Crystal record: LaAlFe2O6 (R32)

LaAlFe2O6 was derived from BiFeO3 (R3m) by replacing Bi by La, then relaxing it anew from a structure of space group R3c, then replacing 50% of the La by Al in an ordered pattern.

The geometry is from PBEsol (Quantum ESPRESSO, 40 Ry cutoff) under symmetry constraints. Values from the machine-learned potential MACE-MPA-0 follow a separate relaxation.

Computing times, on virtual CPUs of a shared server
Method | k-points | One run
PBEsol (Quantum ESPRESSO) | 7×7×7 | 2 min on 8 CPUs
r2SCAN (VASP) | 7×7×7 | not given
MACE-MPA-0 | n/a | under 1 s on 1 CPU
One run is the wall time to compute the 10-atom cell from scratch, at fixed geometry with those k-points, plus any analysis of its bands, orbitals and charges, which differs between methods.

A machine-learned potential finds that this structure, once disturbed, distorts and gains at least 85 meV per atom. The density of states is a broadened average over interpolated bands, and can be 20% or more from the value at the Fermi level itself. PBEsol often misses the gap of magnetic compounds like this one. Bulk LaAlFe2O6 was computed with parallel spins. At its relaxed geometry under PBEsol, one antiparallel start ends about 20 meV per magnetic atom higher, and no other order was tried.

Formation energy (eV/atom): PBEsol gives −2.123
Spin moment per atom (μB): PBEsol gives 0.60
Volume per atom (Å³): PBEsol gives 10.42, MACE-MPA-0 gives 11.63
Density of states within 0.4 eV of E_F (states/eV per atom): PBEsol gives 0.45

It has no band gap in PBEsol, and the states at the Fermi level are mainly Fe d. r2SCAN in the program VASP disagrees on the spin moment per atom, giving 0.98 μB. Local-orbital PBEsol in the program CP2K has no result, as it didn't converge within the allowed steps.

At 0 K, MACE-MPA-0 finds it unstable, with imaginary vibration at the zone centre (down to 238i cm⁻¹).

The crystal is trigonal (R32). Its primitive cell in POSCAR format:
LaAlFe2O6
1.0
2.6 1.5011 4.451
-2.6 1.5011 4.451
0 -3.0022 4.451
O Fe Al La
6 2 1 1
Direct
0.5346 0.1849 0.8843
0.8843 0.5346 0.1849
0.1849 0.8843 0.5346
0.5926 0.0346 0.4766
0.4766 0.5926 0.0346
0.0346 0.4766 0.5926
0.7824 0.7824 0.7824
0.2869 0.2869 0.2869
0.5346 0.5346 0.5346
0.0346 0.0346 0.0346